Relaxed structures: AlN

The amount of C in AlN was varied, by putting it in place of one N atom in cells of 36, 16 and 8 atoms. In each cell the atoms and the lattice relaxed.

AlN (P63mc), relaxed in PBE+D3(BJ) (GPAW):
{"group": "P6_3mc", "cell": {"a": 3.116, "c": 4.991}, "sites": [["Al", "2b", "1/3", "2/3", 0.0009], ["N", "2b", "1/3", "2/3", 0.6191]]}

C substituting for N in AlN (P63mc), 5.56% C, spin-polarized, relaxed in r2SCAN (VASP):
{"group": "R3m", "cell": {"a": 9.374, "c": 14.889}, "sites": [["Al", "3a", 0, 0, 0.2756], ["Al", "3a", 0, 0, 0.6114], ["Al", "3a", 0, 0, 0.9396], ["Al", "9b", 0.1034, 0.5517, 0.7768], ["Al", "9b", 0.11, 0.555, 0.4433], ["Al", "9b", 0.1108, 0.2215, 0.444], ["Al", "18c", 0.0006, 0.3337, 0.2776], ["C", "3a", 0, 0, 0.0767], ["N", "3a", 0, 0, 0.4043], ["N", "3a", 0, 0, 0.7392], ["N", "9b", 0.1098, 0.5549, 0.905], ["N", "9b", 0.1102, 0.5551, 0.5716], ["N", "9b", 0.1109, 0.2219, 0.572], ["N", "18c", 0.0003, 0.3365, 0.0715]]}

C substituting for N in AlN (P63mc), 5.56% C, spin-polarized, relaxed in PBEsol (VASP):
{"group": "R3m", "cell": {"a": 9.402, "c": 14.899}, "sites": [["Al", "3a", 0, 0, 0.2751], ["Al", "3a", 0, 0, 0.6112], ["Al", "3a", 0, 0, 0.9406], ["Al", "9b", 0.1039, 0.552, 0.7766], ["Al", "9b", 0.1102, 0.5551, 0.4431], ["Al", "9b", 0.1107, 0.2214, 0.4439], ["Al", "18c", 0.0005, 0.3338, 0.2775], ["C", "3a", 0, 0, 0.0766], ["N", "3a", 0, 0, 0.4042], ["N", "3a", 0, 0, 0.7392], ["N", "9b", 0.1096, 0.5548, 0.9053], ["N", "9b", 0.1102, 0.5551, 0.5717], ["N", "9b", 0.1109, 0.2218, 0.5721], ["N", "18c", 0.0003, 0.3365, 0.0717]]}

C substituting for N in AlN (P63mc), 25% C, relaxed in r2SCAN (VASP):
8
Lattice="-3.1073 0 0 1.5537 2.691 0 0 0 -10.3776" pbc="T T T"
Al 0 1.794 -10.206
N 0 1.794 -8.322
Al -1.554 0.897 -7.707
N -1.554 0.897 -5.826
Al 0 1.794 -5.209
N 0 1.794 -3.328
Al -1.554 0.897 -2.704
C -1.554 0.897 -0.699

C substituting for N in AlN (P63mc), 25% C, relaxed in PBEsol (VASP):
8
Lattice="-3.1115 0 0 1.5558 2.6947 0 0 0 -10.4082" pbc="T T T"
Al 0 1.796 -10.235
N 0 1.796 -8.346
Al -1.556 0.898 -7.729
N -1.556 0.898 -5.844
Al 0 1.796 -5.224
N 0 1.796 -3.338
Al -1.556 0.898 -2.711
C -1.556 0.898 -0.705

C substituting for N in AlN (P63mc), 25% C, relaxed in PBE+D3(BJ) (GPAW):
8
Lattice="-3.114 0 0 1.557 2.6968 0 0 0 -10.4151" pbc="T T T"
Al 0 1.798 -10.245
N 0 1.798 -8.354
Al -1.557 0.899 -7.736
N -1.557 0.899 -5.848
Al 0 1.798 -5.226
N 0 1.798 -3.338
Al -1.557 0.899 -2.708
C -1.557 0.899 -0.705
